Relaxed structures: AlInO2

A uniaxial stress strained AlInO2 along [110]. Positive strain is tensile. Indices refer to the conventional cell of the ordered crystal (I4mm). The atoms and the rest of the lattice relaxed, so that the only stress is the imposed one.

AlInO2 (I4mm), relaxed in r2SCAN+D4:
{"group": "I4mm", "cell": {"a": 3.626, "c": 9.058}, "sites": [["Al", "2a", 0, 0, 0.1691], ["In", "2a", 0, 0, 0.8716], ["O", "4b", 0, 0.5, 0.2297]]}

AlInO2 (I4mm), -2% uniaxial strain along [110], relaxed in r2SCAN:
{"group": "Fmm2", "cell": {"a": 5.035, "b": 5.144, "c": 9.139}, "sites": [["Al", "4a", 0, 0, 0.1687], ["In", "4a", 0, 0, 0.8721], ["O", "8b", 0.25, 0.25, 0.2296]]}

AlInO2 (I4mm), -2% uniaxial strain along [110], relaxed in PBEsol:
{"group": "Fmm2", "cell": {"a": 5.045, "b": 5.152, "c": 9.116}, "sites": [["Al", "4a", 0, 0, 0.1684], ["In", "4a", 0, 0, 0.8725], ["O", "8b", 0.25, 0.25, 0.2296]]}

AlInO2 (I4mm), -2% uniaxial strain along [110], relaxed in r2SCAN+D4:
{"group": "Fmm2", "cell": {"a": 5.023, "b": 5.134, "c": 9.108}, "sites": [["Al", "4a", 0, 0, 0.1685], ["In", "4a", 0, 0, 0.8723], ["O", "8b", 0.25, 0.25, 0.2296]]}

AlInO2 (I4mm), -1% uniaxial strain along [110], relaxed in r2SCAN:
{"group": "Fmm2", "cell": {"a": 5.086, "b": 5.141, "c": 9.115}, "sites": [["Al", "4a", 0, 0, 0.169], ["In", "4a", 0, 0, 0.8717], ["O", "8b", 0.25, 0.25, 0.2297]]}

AlInO2 (I4mm), -1% uniaxial strain along [110], relaxed in PBEsol:
{"group": "Fmm2", "cell": {"a": 5.096, "b": 5.149, "c": 9.091}, "sites": [["Al", "4a", 0, 0, 0.1687], ["In", "4a", 0, 0, 0.8721], ["O", "8b", 0.25, 0.25, 0.2296]]}

AlInO2 (I4mm), -1% uniaxial strain along [110], relaxed in r2SCAN+D4:
{"group": "Fmm2", "cell": {"a": 5.075, "b": 5.131, "c": 9.084}, "sites": [["Al", "4a", 0, 0, 0.1688], ["In", "4a", 0, 0, 0.872], ["O", "8b", 0.25, 0.25, 0.2296]]}

AlInO2 (I4mm), +1% uniaxial strain along [110], relaxed in r2SCAN:
{"group": "Fmm2", "cell": {"a": 5.135, "b": 5.189, "c": 9.065}, "sites": [["Al", "4a", 0, 0, 0.8305], ["In", "4a", 0, 0, 0.1291], ["O", "8b", 0.25, 0.25, 0.2702]]}

AlInO2 (I4mm), +1% uniaxial strain along [110], relaxed in PBEsol:
{"group": "Fmm2", "cell": {"a": 5.143, "b": 5.199, "c": 9.04}, "sites": [["Al", "4a", 0, 0, 0.8307], ["In", "4a", 0, 0, 0.1287], ["O", "8b", 0.25, 0.25, 0.2703]]}

AlInO2 (I4mm), +1% uniaxial strain along [110], relaxed in r2SCAN+D4:
{"group": "Fmm2", "cell": {"a": 5.125, "b": 5.177, "c": 9.034}, "sites": [["Al", "4a", 0, 0, 0.8306], ["In", "4a", 0, 0, 0.1288], ["O", "8b", 0.25, 0.25, 0.2703]]}

AlInO2 (I4mm), +2% uniaxial strain along [110], relaxed in r2SCAN:
{"group": "Fmm2", "cell": {"a": 5.134, "b": 5.241, "c": 9.04}, "sites": [["Al", "4a", 0, 0, 0.8302], ["In", "4a", 0, 0, 0.1295], ["O", "8b", 0.25, 0.25, 0.2701]]}

AlInO2 (I4mm), +2% uniaxial strain along [110], relaxed in PBEsol:
{"group": "Fmm2", "cell": {"a": 5.141, "b": 5.251, "c": 9.015}, "sites": [["Al", "4a", 0, 0, 0.8304], ["In", "4a", 0, 0, 0.1291], ["O", "8b", 0.25, 0.25, 0.2702]]}

AlInO2 (I4mm), +2% uniaxial strain along [110], relaxed in r2SCAN+D4:
{"group": "Fmm2", "cell": {"a": 5.124, "b": 5.228, "c": 9.01}, "sites": [["Al", "4a", 0, 0, 0.8303], ["In", "4a", 0, 0, 0.1292], ["O", "8b", 0.25, 0.25, 0.2702]]}

AlInO2 (I4mm), +2% uniaxial strain along [110], other dimensions held, relaxed in r2SCAN:
{"group": "Fmm2", "cell": {"a": 5.138, "b": 5.241, "c": 9.09}, "sites": [["Al", "4a", 0, 0, 0.8302], ["In", "4a", 0, 0, 0.1297], ["O", "8b", 0.25, 0.25, 0.2701]]}

AlInO2 (I4mm), +2% uniaxial strain along [110], other dimensions held, relaxed in PBEsol:
{"group": "Fmm2", "cell": {"a": 5.148, "b": 5.251, "c": 9.062}, "sites": [["Al", "4a", 0, 0, 0.8304], ["In", "4a", 0, 0, 0.1293], ["O", "8b", 0.25, 0.25, 0.2702]]}

AlInO2 (I4mm), +2% uniaxial strain along [110], other dimensions held, relaxed in r2SCAN+D4:
{"group": "Fmm2", "cell": {"a": 5.126, "b": 5.228, "c": 9.067}, "sites": [["Al", "4a", 0, 0, 0.8303], ["In", "4a", 0, 0, 0.1294], ["O", "8b", 0.25, 0.25, 0.2702]]}
